Li2ScAsS4 (C2/m)

This crystal was derived from Li2ScBiS4 (C2/m; itself made from LiScS2 by substitution) by replacing Bi by As.

How was it computed?
r2SCAN: meta-GGA DFT (VASP), gave the structure
G0W0@PBE: many-body GW (VASP), at the r2SCAN geometry
PBE: plane-wave DFT (ABINIT), relaxed for itself

Computing times, on virtual CPUs of a shared server
Method | k-points | One run
r2SCAN (VASP) | 7×7×4 | not given
r2SCAN (GPAW) | 7×7×4 | 3.2 min on 8 CPUs
PBE (ABINIT) | 7×7×4 | not given
MS2 (GPAW) | 7×7×4 | 4.2 min on 8 CPUs
HSE06 (VASP) | 4×4×2 | not given
G0W0@PBE (VASP) | 3×3×2 | not given
One run is the wall time to compute the 8-atom cell from scratch, at fixed geometry with those k-points, plus any analysis of its bands, orbitals and charges, which differs between methods.

The G0W0@PBE k-mesh misses a band edge, which was reached by a step of 0.14 eV along the r2SCAN bands. The formation energy's elemental references include the S8 molecule. In r2SCAN, the valence edge lies off the points of symmetry and was only roughly located, which at times puts the hole mass 10% or more off.

Where are the atoms?
The crystal is monoclinic (C2/m). Its primitive cell in extended XYZ format, in Å:
8
Lattice="6.1539 -1.8377 -0.0048 6.1539 1.8377 -0.0048 -1.1161 0 6.3149" pbc="T T T"
Li 8.309 0 4.717
Li 2.883 0 1.589
S 10.688 0 0.812
S 0.504 0 5.493
S 3.983 0 3.952
S 7.209 0 2.353
Sc 6.154 0 -0.005
As -0.558 0 3.157

Li has 6 S at 2.59 to 2.72 Å; Sc has 6 S at 2.58 Å; As has 6 S at 2.57 Å.

What does the calculation predict?
Method | Band gap (eV) | Formation energy (eV/atom) | Volume per atom (Å³) | Harmonic-mean hole mass (m_e)
r2SCAN | 1.81 | −1.336 | 17.85 | 0.70
G0W0@PBE | 2.31 | n/a | n/a | n/a
PBE | 1.62 | −1.182 | 18.08 | 0.76

In r2SCAN the gap is indirect; the valence edge is mainly S p and As s; the conduction edge is mainly Sc d.

What is known of its stability?
At 0 K, the machine-learned potential MACE-MPA-0 finds it unstable, with imaginary vibration at the zone centre (down to 77i cm⁻¹).